Relaxed structures: Sr2RuO4

In Sr2RuO4 at 15 GPa, every Ru atom was replaced by Sn, Hf or Ir. Each began in the structure of Sr2RuO4, and the atoms and the lattice relaxed at 15 GPa within its symmetry.

Sr2RuO4 (I4/mmm), at 15 GPa, relaxed in SOGGA (VASP):
{"group": "I4/mmm", "cell": {"a": 3.731, "c": 12.29}, "sites": [["O", "4c", 0, 0.5, 0], ["O", "4e", 0, 0, 0.1647], ["Ru", "2a", 0, 0, 0], ["Sr", "4e", 0, 0, 0.3526]]}

Sr2RuO4 (I4/mmm), at 15 GPa, relaxed in LDA (SIESTA):
{"group": "I4/mmm", "cell": {"a": 3.723, "c": 12.222}, "sites": [["O", "4c", 0, 0.5, 0], ["O", "4e", 0, 0, 0.1646], ["Ru", "2a", 0, 0, 0], ["Sr", "4e", 0, 0, 0.3523]]}

Sr2SnO4 (I4/mmm), at 15 GPa, relaxed in r2SCAN (VASP):
{"group": "I4/mmm", "cell": {"a": 3.927, "c": 12.315}, "sites": [["O", "4c", 0, 0.5, 0], ["O", "4e", 0, 0, 0.1655], ["Sn", "2a", 0, 0, 0], ["Sr", "4e", 0, 0, 0.3533]]}

Sr2SnO4 (I4/mmm), at 15 GPa, relaxed in PBEsol (VASP):
{"group": "I4/mmm", "cell": {"a": 3.921, "c": 12.223}, "sites": [["O", "4c", 0, 0.5, 0], ["O", "4e", 0, 0, 0.1665], ["Sn", "2a", 0, 0, 0], ["Sr", "4e", 0, 0, 0.3537]]}

Sr2SnO4 (I4/mmm), at 15 GPa, relaxed in SOGGA (VASP):
{"group": "I4/mmm", "cell": {"a": 3.915, "c": 12.202}, "sites": [["O", "4c", 0, 0.5, 0], ["O", "4e", 0, 0, 0.1666], ["Sn", "2a", 0, 0, 0], ["Sr", "4e", 0, 0, 0.3539]]}

Sr2SnO4 (I4/mmm), at 15 GPa, relaxed in LDA (SIESTA):
{"group": "I4/mmm", "cell": {"a": 3.907, "c": 12.146}, "sites": [["O", "4c", 0, 0.5, 0], ["O", "4e", 0, 0, 0.1672], ["Sn", "2a", 0, 0, 0], ["Sr", "4e", 0, 0, 0.3539]]}

Sr2HfO4 (I4/mmm), at 15 GPa, relaxed in r2SCAN (VASP):
{"group": "I4/mmm", "cell": {"a": 3.96, "c": 12.369}, "sites": [["Hf", "2a", 0, 0, 0], ["O", "4c", 0, 0.5, 0], ["O", "4e", 0, 0, 0.1661], ["Sr", "4e", 0, 0, 0.3532]]}

Sr2HfO4 (I4/mmm), at 15 GPa, relaxed in PBEsol (VASP):
{"group": "I4/mmm", "cell": {"a": 3.95, "c": 12.271}, "sites": [["Hf", "2a", 0, 0, 0], ["O", "4c", 0, 0.5, 0], ["O", "4e", 0, 0, 0.1669], ["Sr", "4e", 0, 0, 0.3537]]}

Sr2HfO4 (I4/mmm), at 15 GPa, relaxed in SOGGA (VASP):
{"group": "I4/mmm", "cell": {"a": 3.946, "c": 12.249}, "sites": [["Hf", "2a", 0, 0, 0], ["O", "4c", 0, 0.5, 0], ["O", "4e", 0, 0, 0.167], ["Sr", "4e", 0, 0, 0.3539]]}

Sr2HfO4 (I4/mmm), at 15 GPa, relaxed in LDA (SIESTA):
{"group": "I4/mmm", "cell": {"a": 3.925, "c": 12.198}, "sites": [["Hf", "2a", 0, 0, 0], ["O", "4c", 0, 0.5, 0], ["O", "4e", 0, 0, 0.167], ["Sr", "4e", 0, 0, 0.3537]]}

Sr2IrO4 (I4/mmm), at 15 GPa, relaxed in r2SCAN (VASP):
{"group": "I4/mmm", "cell": {"a": 3.83, "c": 12.28}, "sites": [["Ir", "2a", 0, 0, 0], ["O", "4c", 0, 0.5, 0], ["O", "4e", 0, 0, 0.1652], ["Sr", "4e", 0, 0, 0.3541]]}

Sr2IrO4 (I4/mmm), at 15 GPa, relaxed in PBEsol (VASP):
{"group": "I4/mmm", "cell": {"a": 3.809, "c": 12.182}, "sites": [["Ir", "2a", 0, 0, 0], ["O", "4c", 0, 0.5, 0], ["O", "4e", 0, 0, 0.1655], ["Sr", "4e", 0, 0, 0.354]]}

Sr2IrO4 (I4/mmm), at 15 GPa, relaxed in SOGGA (VASP):
{"group": "I4/mmm", "cell": {"a": 3.801, "c": 12.155}, "sites": [["Ir", "2a", 0, 0, 0], ["O", "4c", 0, 0.5, 0], ["O", "4e", 0, 0, 0.1655], ["Sr", "4e", 0, 0, 0.3542]]}

Sr2IrO4 (I4/mmm), at 15 GPa, relaxed in LDA (SIESTA):
{"group": "I4/mmm", "cell": {"a": 3.776, "c": 12.112}, "sites": [["Ir", "2a", 0, 0, 0], ["O", "4c", 0, 0.5, 0], ["O", "4e", 0, 0, 0.1649], ["Sr", "4e", 0, 0, 0.3535]]}
